Relaxed structures: MgPb2SSe2

One point defect at a time was put into MgPb2SSe2: Mg vacancy; Pb-on-S antisite. The perfect cell has 24 atoms. Its lattice was held, and the atoms relaxed.

MgPb2SSe2 (P3m1), relaxed in MS-B86bl (VASP):
{"group": "P3m1", "cell": {"a": 4.143, "c": 10.393}, "sites": [["Mg", "1a", 0, 0, 0.9874], ["Pb", "1b", "1/3", "2/3", 0.3188], ["Pb", "1c", "2/3", "1/3", 0.6818], ["S", "1b", "1/3", "2/3", 0.8661], ["Se", "1a", 0, 0, 0.5066], ["Se", "1c", "2/3", "1/3", 0.1393]]}

A neutral Mg vacancy in MgPb2SSe2 (P3m1), 24-atom cell, relaxed in r2SCAN (our DFT code):
{"group": "P3m1", "cell": {"a": 8.253, "c": 10.366}, "sites": [["Mg", "3d", 0.0025, 0.5012, 0.987], ["Pb", "1b", "1/3", "2/3", 0.6921], ["Pb", "1c", "2/3", "1/3", 0.3038], ["Pb", "3d", 0.1643, 0.3287, 0.3157], ["Pb", "3d", 0.331, 0.1655, 0.6868], ["S", "1c", "2/3", "1/3", 0.8662], ["S", "3d", 0.1845, 0.3689, 0.8532], ["Se", "1a", 0, 0, 0.5064], ["Se", "1b", "1/3", "2/3", 0.142], ["Se", "3d", 0.009, 0.5045, 0.5173], ["Se", "3d", 0.3441, 0.172, 0.1401]]}

A neutral Mg vacancy in MgPb2SSe2 (P3m1), 24-atom cell, relaxed in PBEsol (our DFT code):
{"group": "P3m1", "cell": {"a": 8.192, "c": 10.222}, "sites": [["Mg", "3d", 0.3379, 0.1689, 0.9887], ["Pb", "1a", 0, 0, 0.3054], ["Pb", "1c", "2/3", "1/3", 0.6872], ["Pb", "3d", 0.0027, 0.5013, 0.3207], ["Pb", "3d", 0.1678, 0.3356, 0.6901], ["S", "1a", 0, 0, 0.8677], ["S", "3d", 0.5147, 0.0294, 0.8545], ["Se", "1b", "1/3", "2/3", 0.5091], ["Se", "1c", "2/3", "1/3", 0.1416], ["Se", "3d", 0.162, 0.324, 0.1406], ["Se", "3d", 0.3266, 0.1633, 0.5052]]}

A neutral Mg vacancy in MgPb2SSe2 (P3m1), 24-atom cell, relaxed in MS-B86bl (VASP):
{"group": "P3m1", "cell": {"a": 8.286, "c": 10.393}, "sites": [["Mg", "3d", 0.0022, 0.5011, 0.9857], ["Pb", "1b", "1/3", "2/3", 0.6936], ["Pb", "1c", "2/3", "1/3", 0.3063], ["Pb", "3d", 0.1645, 0.329, 0.3155], ["Pb", "3d", 0.3319, 0.1659, 0.6843], ["S", "1c", "2/3", "1/3", 0.867], ["S", "3d", 0.1843, 0.3687, 0.8534], ["Se", "1a", 0, 0, 0.5066], ["Se", "1b", "1/3", "2/3", 0.143], ["Se", "3d", 0.0087, 0.5044, 0.5166], ["Se", "3d", 0.3457, 0.1728, 0.1425]]}

A neutral Mg vacancy in MgPb2SSe2 (P3m1), 24-atom cell, relaxed in LDA (CP2K):
{"group": "P3m1", "cell": {"a": 8.123, "c": 10.058}, "sites": [["Mg", "3d", 0.0015, 0.5007, 0.9892], ["Pb", "1b", "1/3", "2/3", 0.6875], ["Pb", "1c", "2/3", "1/3", 0.3055], ["Pb", "3d", 0.165, 0.33, 0.3207], ["Pb", "3d", 0.3315, 0.1658, 0.6861], ["S", "1c", "2/3", "1/3", 0.8641], ["S", "3d", 0.1829, 0.3657, 0.8491], ["Se", "1a", 0, 0, 0.5073], ["Se", "1b", "1/3", "2/3", 0.1437], ["Se", "3d", 0.004, 0.502, 0.5128], ["Se", "3d", 0.3409, 0.1705, 0.1429]]}

A neutral Pb-on-S antisite in MgPb2SSe2 (P3m1), 24-atom cell, spin-polarized, relaxed in r2SCAN (our DFT code):
{"group": "P3m1", "cell": {"a": 8.253, "c": 10.366}, "sites": [["Mg", "1b", "1/3", "2/3", 0.9855], ["Mg", "3d", 0.3767, 0.1884, 0.9965], ["Pb", "1a", 0, 0, 0.3129], ["Pb", "1a", 0, 0, 0.8785], ["Pb", "1c", "2/3", "1/3", 0.6782], ["Pb", "3d", 0.014, 0.507, 0.323], ["Pb", "3d", 0.1629, 0.3259, 0.679], ["S", "3d", 0.5018, 0.0036, 0.8643], ["Se", "1b", "1/3", "2/3", 0.5021], ["Se", "1c", "2/3", "1/3", 0.1502], ["Se", "3d", 0.1665, 0.333, 0.1336], ["Se", "3d", 0.334, 0.167, 0.5012]]}

A neutral Pb-on-S antisite in MgPb2SSe2 (P3m1), 24-atom cell, spin-polarized, relaxed in PBEsol (our DFT code) (doubtful):
{"group": "P3m1", "cell": {"a": 8.192, "c": 10.222}, "sites": [["Mg", "1b", "1/3", "2/3", 0.9859], ["Mg", "3d", 0.3785, 0.1893, 0.9939], ["Pb", "1a", 0, 0, 0.3144], ["Pb", "1a", 0, 0, 0.8877], ["Pb", "1c", "2/3", "1/3", 0.6737], ["Pb", "3d", 0.0171, 0.5086, 0.3246], ["Pb", "3d", 0.1624, 0.3248, 0.6848], ["S", "3d", 0.5013, 0.0027, 0.8589], ["Se", "1b", "1/3", "2/3", 0.5151], ["Se", "1c", "2/3", "1/3", 0.1536], ["Se", "3d", 0.166, 0.3321, 0.1296], ["Se", "3d", 0.3317, 0.1659, 0.498]]}

A neutral Pb-on-S antisite in MgPb2SSe2 (P3m1), 24-atom cell, spin-polarized, relaxed in MS-B86bl (VASP):
{"group": "P3m1", "cell": {"a": 8.286, "c": 10.393}, "sites": [["Mg", "1b", "1/3", "2/3", 0.983], ["Mg", "3d", 0.3797, 0.1899, 0.9961], ["Pb", "1a", 0, 0, 0.3128], ["Pb", "1a", 0, 0, 0.8819], ["Pb", "1c", "2/3", "1/3", 0.6766], ["Pb", "3d", 0.018, 0.509, 0.3234], ["Pb", "3d", 0.1605, 0.321, 0.6785], ["S", "3d", 0.5019, 0.0038, 0.864], ["Se", "1b", "1/3", "2/3", 0.5066], ["Se", "1c", "2/3", "1/3", 0.1539], ["Se", "3d", 0.1659, 0.3318, 0.1331], ["Se", "3d", 0.3343, 0.1671, 0.5001]]}
